Relaxed structures: Cu2WS4

Biaxial strain was applied to a sheet of Cu2WS4 in its plane. Positive strain is tensile. Only the atoms relaxed in the strained cells.

A sheet of Cu2WS4, relaxed in rev-vdW-DF2 (CP2K):
7
Lattice="5.4229 0 0 0 5.4229 0 0 0 15.614" pbc="T T F"
S 4.134 1.288 6.489
S 1.288 4.134 6.489
W 0 0 7.807
Cu 2.711 0 7.807
Cu 0 2.711 7.807
S 1.288 1.288 9.125
S 4.134 4.134 9.125

A sheet of Cu2WS4, +1% biaxial strain in its plane, relaxed in r2SCAN (VASP):
7
Lattice="5.4746 0 0 0 5.4746 0 0 0 15.614" pbc="T T F"
S 4.18 1.295 6.529
S 1.295 4.18 6.529
W 0 0 7.807
Cu 2.737 0 7.807
Cu 0 2.737 7.807
S 1.295 1.295 9.085
S 4.18 4.18 9.085

A sheet of Cu2WS4, +1% biaxial strain in its plane, relaxed in PBEsol (VASP):
7
Lattice="5.4237 0 0 0 5.4237 0 0 0 15.614" pbc="T T F"
S 4.129 1.295 6.53
S 1.295 4.129 6.53
W 0 0 7.807
Cu 2.712 0 7.807
Cu 0 2.712 7.807
S 1.295 1.295 9.084
S 4.129 4.129 9.084

A sheet of Cu2WS4, +1% biaxial strain in its plane, relaxed in rev-vdW-DF2 (CP2K):
7
Lattice="5.4774 0 0 0 5.4774 0 0 0 15.614" pbc="T T F"
S 4.183 1.294 6.5
S 1.294 4.183 6.5
W 0 0 7.807
Cu 2.739 0 7.807
Cu 0 2.739 7.807
S 1.294 1.294 9.114
S 4.183 4.183 9.114

A sheet of Cu2WS4, +2% biaxial strain in its plane, relaxed in r2SCAN (VASP):
7
Lattice="5.5288 0 0 0 5.5288 0 0 0 15.614" pbc="T T F"
S 4.228 1.3 6.54
S 1.3 4.228 6.54
W 0 0 7.807
Cu 2.764 0 7.807
Cu 0 2.764 7.807
S 1.3 1.3 9.074
S 4.228 4.228 9.074

A sheet of Cu2WS4, +2% biaxial strain in its plane, relaxed in PBEsol (VASP):
7
Lattice="5.4774 0 0 0 5.4774 0 0 0 15.614" pbc="T T F"
S 4.177 1.301 6.541
S 1.301 4.177 6.541
W 0 0 7.807
Cu 2.739 0 7.807
Cu 0 2.739 7.807
S 1.301 1.301 9.073
S 4.177 4.177 9.073

A sheet of Cu2WS4, +2% biaxial strain in its plane, relaxed in rev-vdW-DF2 (CP2K):
7
Lattice="5.5316 0 0 0 5.5316 0 0 0 15.614" pbc="T T F"
S 4.231 1.3 6.512
S 1.3 4.231 6.512
W 0 0 7.807
Cu 2.766 0 7.807
Cu 0 2.766 7.807
S 1.3 1.3 9.102
S 4.231 4.231 9.102

A sheet of Cu2WS4, +4% biaxial strain in its plane, relaxed in r2SCAN (VASP):
7
Lattice="5.6372 0 0 0 5.6372 0 0 0 15.614" pbc="T T F"
S 4.326 1.311 6.56
S 1.311 4.326 6.56
W 0 0 7.807
Cu 2.819 0 7.807
Cu 0 2.819 7.807
S 1.311 1.311 9.054
S 4.326 4.326 9.054

A sheet of Cu2WS4, +4% biaxial strain in its plane, relaxed in PBEsol (VASP):
7
Lattice="5.5848 0 0 0 5.5848 0 0 0 15.614" pbc="T T F"
S 4.273 1.312 6.562
S 1.312 4.273 6.562
W 0 0 7.807
Cu 2.792 0 7.807
Cu 0 2.792 7.807
S 1.312 1.312 9.052
S 4.273 4.273 9.052

A sheet of Cu2WS4, +4% biaxial strain in its plane, relaxed in rev-vdW-DF2 (CP2K):
7
Lattice="5.6401 0 0 0 5.6401 0 0 0 15.614" pbc="T T F"
S 4.329 1.311 6.533
S 1.311 4.329 6.533
W 0 0 7.807
Cu 2.82 0 7.807
Cu 0 2.82 7.807
S 1.311 1.311 9.081
S 4.329 4.329 9.081
